Relaxed structures: EuSnN2

Films of EuSnN2 with (11-20) faces were cut to different thicknesses. Each has the bulk's composition, and bare surfaces. Indices refer to the conventional cell of the ordered crystal (P3m1). The in-plane lattice was held at the bulk's, and all atoms relaxed.

The (11-20) surface of EuSnN2 (P3m1), 3.8 Å film, spin-polarized, relaxed in PBE (VASP):
8
Lattice="6.0172 0 0 0 6.5043 0 0 0 14.8776" pbc="T T F"
Eu 5.78 5.725 6.601
Sn 2.863 3.209 6.737
N 0.917 3.718 6.754
N 3.978 1.441 7.155
N 3.978 4.693 7.722
N 0.917 0.466 8.124
Sn 2.863 6.461 8.141
Eu 5.78 2.473 8.277
